Relaxed structures: Pb2ZrTiO6

A uniaxial stress strained Pb2ZrTiO6 along [001]. Positive strain is tensile. Indices refer to the conventional cell of the ordered crystal (Pmm2). On the tetragonal axes of the simpler crystal in which Ti and Zr aren't told apart, [001] is of the type <001>. The atoms and the rest of the lattice relaxed, so that the only stress is the imposed one.

Pb2ZrTiO6 (Pmm2), -2% uniaxial strain along [001], relaxed in PBE (VASP):
{"group": "Pmm2", "cell": {"a": 4.056, "b": 8.024, "c": 4.363}, "sites": [["O", "1a", 0, 0, 0.5065], ["O", "1b", 0, 0.5, 0.5175], ["O", "1c", 0.5, 0, 0.0148], ["O", "1d", 0.5, 0.5, 0.9777], ["O", "2h", 0.5, 0.2386, 0.5129], ["Pb", "2g", 0, 0.2412, 0.8655], ["Ti", "1c", 0.5, 0, 0.4177], ["Zr", "1d", 0.5, 0.5, 0.4287]]}

Pb2ZrTiO6 (Pmm2), -1% uniaxial strain along [001], relaxed in PBE (VASP):
{"group": "Pmm2", "cell": {"a": 4.045, "b": 8.005, "c": 4.407}, "sites": [["O", "1a", 0, 0, 0.5071], ["O", "1b", 0, 0.5, 0.5192], ["O", "1c", 0.5, 0, 0.0178], ["O", "1d", 0.5, 0.5, 0.98], ["O", "2h", 0.5, 0.2387, 0.5141], ["Pb", "2g", 0, 0.2415, 0.863], ["Ti", "1c", 0.5, 0, 0.4161], ["Zr", "1d", 0.5, 0.5, 0.4253]]}

Pb2ZrTiO6 (Pmm2), +1% uniaxial strain along [001], relaxed in PBE (VASP):
{"group": "Pmm2", "cell": {"a": 4.023, "b": 7.968, "c": 4.496}, "sites": [["O", "1a", 0, 0, 0.5085], ["O", "1b", 0, 0.5, 0.522], ["O", "1c", 0.5, 0, 0.0237], ["O", "1d", 0.5, 0.5, 0.9849], ["O", "2h", 0.5, 0.239, 0.516], ["Pb", "2g", 0, 0.2419, 0.8581], ["Ti", "1c", 0.5, 0, 0.4132], ["Zr", "1d", 0.5, 0.5, 0.4191]]}

Pb2ZrTiO6 (Pmm2), +2% uniaxial strain along [001], relaxed in PBE (VASP):
{"group": "Pmm2", "cell": {"a": 4.013, "b": 7.951, "c": 4.541}, "sites": [["O", "1a", 0, 0, 0.5091], ["O", "1b", 0, 0.5, 0.5232], ["O", "1c", 0.5, 0, 0.0265], ["O", "1d", 0.5, 0.5, 0.9874], ["O", "2h", 0.5, 0.2391, 0.5168], ["Pb", "2g", 0, 0.2421, 0.8558], ["Ti", "1c", 0.5, 0, 0.4119], ["Zr", "1d", 0.5, 0.5, 0.4164]]}

Pb2ZrTiO6 (Pmm2), +2% uniaxial strain along [001], other dimensions held, relaxed in PBE (VASP):
{"group": "Pmm2", "cell": {"a": 4.034, "b": 7.986, "c": 4.541}, "sites": [["O", "1a", 0, 0, 0.5098], ["O", "1b", 0, 0.5, 0.522], ["O", "1c", 0.5, 0, 0.0281], ["O", "1d", 0.5, 0.5, 0.9888], ["O", "2h", 0.5, 0.2391, 0.5168], ["Pb", "2g", 0, 0.2421, 0.8536], ["Ti", "1c", 0.5, 0, 0.4128], ["Zr", "1d", 0.5, 0.5, 0.4174]]}
